Relaxed structures: CdHgS2

One point defect at a time was put into CdHgS2: S vacancy (site 5 of 6); Hg vacancy (site 2 of 3); S interstitial. The perfect cell has 36 atoms. Its lattice was held, and the atoms relaxed.

A neutral S vacancy (site 5 of 6) in CdHgS2 (P3m1), 36-atom cell, relaxed in PBEsol (VASP):
{"group": "P31m", "cell": {"a": 7.187, "c": 20.257}, "sites": [["Cd", "1a", 0, 0, 0.33], ["Cd", "2b", "1/3", "2/3", 0.3374], ["Cd", "3c", 0, 0.325, 0.8233], ["Cd", "3c", 0, 0.3406, 0.1653], ["Hg", "1a", 0, 0, 0.0039], ["Hg", "1a", 0, 0, 0.7232], ["Hg", "2b", "1/3", "2/3", 0.6548], ["Hg", "2b", "1/3", "2/3", 0.991], ["Hg", "3c", 0, 0.3243, 0.507], ["S", "1a", 0, 0, 0.1274], ["S", "1a", 0, 0, 0.4556], ["S", "2b", "1/3", "2/3", 0.119], ["S", "2b", "1/3", "2/3", 0.4633], ["S", "2b", "1/3", "2/3", 0.7879], ["S", "3c", 0, 0.3059, 0.6337], ["S", "3c", 0, 0.3237, 0.9494], ["S", "3c", 0, 0.3375, 0.2911]]}

A neutral Hg vacancy (site 2 of 3) in CdHgS2 (P3m1), 36-atom cell, spin-polarized, relaxed in PBEsol (VASP):
{"group": "P31m", "cell": {"a": 7.187, "c": 20.257}, "sites": [["Cd", "1a", 0, 0, 0.1692], ["Cd", "1a", 0, 0, 0.8318], ["Cd", "2b", "1/3", "2/3", 0.1702], ["Cd", "2b", "1/3", "2/3", 0.8305], ["Cd", "3c", 0, 0.6679, 0.3387], ["Hg", "2b", "1/3", "2/3", 0.4904], ["Hg", "3c", 0, 0.6658, 0.0015], ["Hg", "3c", 0, 0.6791, 0.6618], ["S", "1a", 0, 0, 0.2937], ["S", "1a", 0, 0, 0.6153], ["S", "1a", 0, 0, 0.9582], ["S", "2b", "1/3", "2/3", 0.295], ["S", "2b", "1/3", "2/3", 0.6241], ["S", "2b", "1/3", "2/3", 0.9572], ["S", "3c", 0, 0.6661, 0.1274], ["S", "3c", 0, 0.6674, 0.7907], ["S", "3c", 0, 0.6802, 0.4627]]}

A neutral S interstitial in CdHgS2 (P3m1), 36-atom cell, relaxed in PBEsol (VASP):
37
Lattice="0 7.1871 0 -6.2242 -3.5936 0 0 0 20.2572" pbc="T T T"
Hg -1.994 6.014 0.035
Hg -6.157 -1.124 0.141
Hg -4.123 2.426 0.061
S -4.112 2.345 2.591
S -1.999 5.942 2.578
S -6.169 -1.223 2.654
Cd -2.039 1.147 3.365
Cd -4.072 4.742 3.351
Cd -6.169 1.174 3.458
S -2.045 1.117 5.881
S -4.068 4.689 5.864
S -6.158 1.115 5.972
Cd -6.157 -1.335 6.622
Cd -2.044 5.927 6.692
Cd -4.075 2.337 6.755
S -6.127 -1.548 9.142
S -1.987 5.807 9.197
S -4.025 2.302 9.284
Hg -6.021 0.884 9.638
Hg -2.002 0.939 10.107
Hg -4.032 4.682 10.243
S -0.612 4.307 12.101
S -2.089 1.492 12.605
S -6.178 2.596 12.564
S -3.88 -2.06 12.737
Hg -6.028 -1.157 13.568
Hg -3.914 2.74 13.685
Hg -2.127 -0.598 13.96
S -6.185 -1.132 16.091
S -4.071 2.487 16.181
S -2.054 -1.105 16.34
Cd -6.139 1.249 16.907
Cd -4.173 -2.325 17.021
Cd -2.004 1.334 17.058
S -6.163 1.215 19.432
S -4.11 -2.355 19.523
S -2.004 1.253 19.55
